Tetragonal BaAuSnGe2 from first principles

BaAuSnGe2 was built from BaAuSn3 (I4mm) by replacing 66.7% of the Sn by Ge in an ordered pattern.

Method
We optimised the atoms and lattice with plane-wave r2SCAN, keeping the symmetry. For comparison we relaxed it with the hybrid HSE06, PBEsol and the machine-learned potential SevenNet-l3i5.

Computing times, on virtual CPUs of a shared AMD EPYC server
Method | k-points | One run
r2SCAN | 8×8×8 | 89 s on 1 CPU
PBEsol | 8×8×8 | 56 s on 1 CPU
HSE06 | 7×7×7 | 89 s on 4 CPUs
SevenNet-l3i5 | n/a | under 1 s on 1 CPU
One run is the wall time to compute the 5-atom cell from scratch, at fixed geometry with those k-points, plus any analysis of its bands, orbitals and charges, which differs between methods.

HSE06 tends to make a metal's bands too wide and its moments too large, so a GGA is often nearer to measurement. The density of states is a broadened average over interpolated bands, and can be 20% or more from the value at the Fermi level itself.

Structure
The crystal is tetragonal, I4mm (No. 107), with a = 4.832 Å, c = 10.613 Å. Its sites are Sn 2a (0, 0, 0.3882); Ge 4b (0, 1/2, 1/4); Ba 2a (0, 0, 0.0034); Au 2a (0, 0, 0.6505).

Stability
At 0 K, r2SCAN finds no imaginary vibration at the zone centre. Its r2SCAN energy of mixing from BaAuSn3 and BaAuGe3 in the I4mm structure is +11 meV/atom.

Properties
Formation energy (eV/atom): r2SCAN gives −0.495, HSE06 gives −0.465, PBEsol gives −0.533, SevenNet-l3i5 gives −0.444
Volume per atom (Å³): r2SCAN gives 24.78, HSE06 gives 24.66, PBEsol gives 24.05, SevenNet-l3i5 gives 25.47
Bulk modulus (GPa): HSE06 gives 62, PBEsol gives 66, SevenNet-l3i5 gives 55
Density of states within 0.4 eV of E_F (states/eV per atom): r2SCAN gives 0.28, HSE06 gives 0.24, PBEsol gives 0.30

It has no band gap in r2SCAN, and the states at the Fermi level are mainly Ge p and Sn p. It has none in HSE06 either.